Computed properties of Rh2CoNi (C2/m)

This crystal was modelled from Ir2CoNi (C2/m) by replacing Ir by Rh.

Method
We optimised the atoms and lattice with plane-wave r2SCAN, keeping the symmetry. For comparison we relaxed it with PBEsol and the machine-learned potential SevenNet-l3i5.

Computing times, on virtual CPUs of a shared AMD EPYC server
Method | k-points | One run
r2SCAN | 16×16×9 | 2.7 min on 2 CPUs
PBEsol | 16×16×9 | 3.2 min on 1 CPU
r2SCAN (second run) | 16×16×9 | 2.5 min on 4 CPUs
SevenNet-l3i5 | n/a | under 1 s on 1 CPU
PBEsol+DMFT (w2dynamics) | 14×14×8 | not given
One run is the wall time to compute the 4-atom cell from scratch, at fixed geometry with those k-points, plus any analysis of its bands, orbitals and charges, which differs between methods. DMFT's k-points and times are for primitive cells, which can have fewer atoms, and one run covers its bands and all the iterations of its loop.

r2SCAN tends to overstate a metal's moments. Bulk Rh2CoNi was computed with parallel spins. At its relaxed geometry under PBEsol, the lower of two antiparallel starts ends within 15 meV per magnetic atom, so the true order is left open. That test may not hold for r2SCAN, which finds much larger moments.

Structure
The crystal is monoclinic (C2/m). Its primitive cell in JSON:
{"lattice_angstrom": [[4.2522, -1.3104, 0.0187], [4.2522, 1.3104, 0.0187], [-0.8123, 0.0, 4.5044]], "species": ["Co", "Ni", "Rh", "Rh"], "fractional": [[0.0, 0.0, 0.0], [0.5, 0.5, 0.5], [0.2509, 0.2509, 0.7493], [0.7491, 0.7491, 0.2507]]}

Properties
Formation energy (eV/atom): r2SCAN gives 0.025, PBEsol gives 0.072, SevenNet-l3i5 gives 0.109
Spin moment per atom (μB): r2SCAN gives 1.09, PBEsol gives 0.80
Volume per atom (Å³): r2SCAN gives 12.56, PBEsol gives 12.22, SevenNet-l3i5 gives 12.87
Bulk modulus (GPa): PBEsol gives 246, SevenNet-l3i5 gives 167

It has no band gap in r2SCAN, and the states at the Fermi level are mainly Rh d, Co d and Ni d. Dynamical mean-field theory (PBEsol+DMFT in w2dynamics; U = 7.3 eV and J = 0.88 eV on Co d; U = 8.5 eV and J = 0.93 eV on Ni d; U = 4.5 eV and J = 0.67 eV on Rh d) describes the paramagnet at 600 K. Such results depend on U and J. The paramagnet is a metal whose quasiparticles are damped, so its mass enhancement is rough. It has a mass enhancement of 2.2 and unscreened d moments of up to 1.1 μB.

Stability
At 0 K, r2SCAN finds no imaginary vibration at the zone centre, though SevenNet-l3i5 finds it unstable, with imaginary vibration in a supercell of 32 atoms (down to 61i cm⁻¹). In r2SCAN it is unstable against its elements.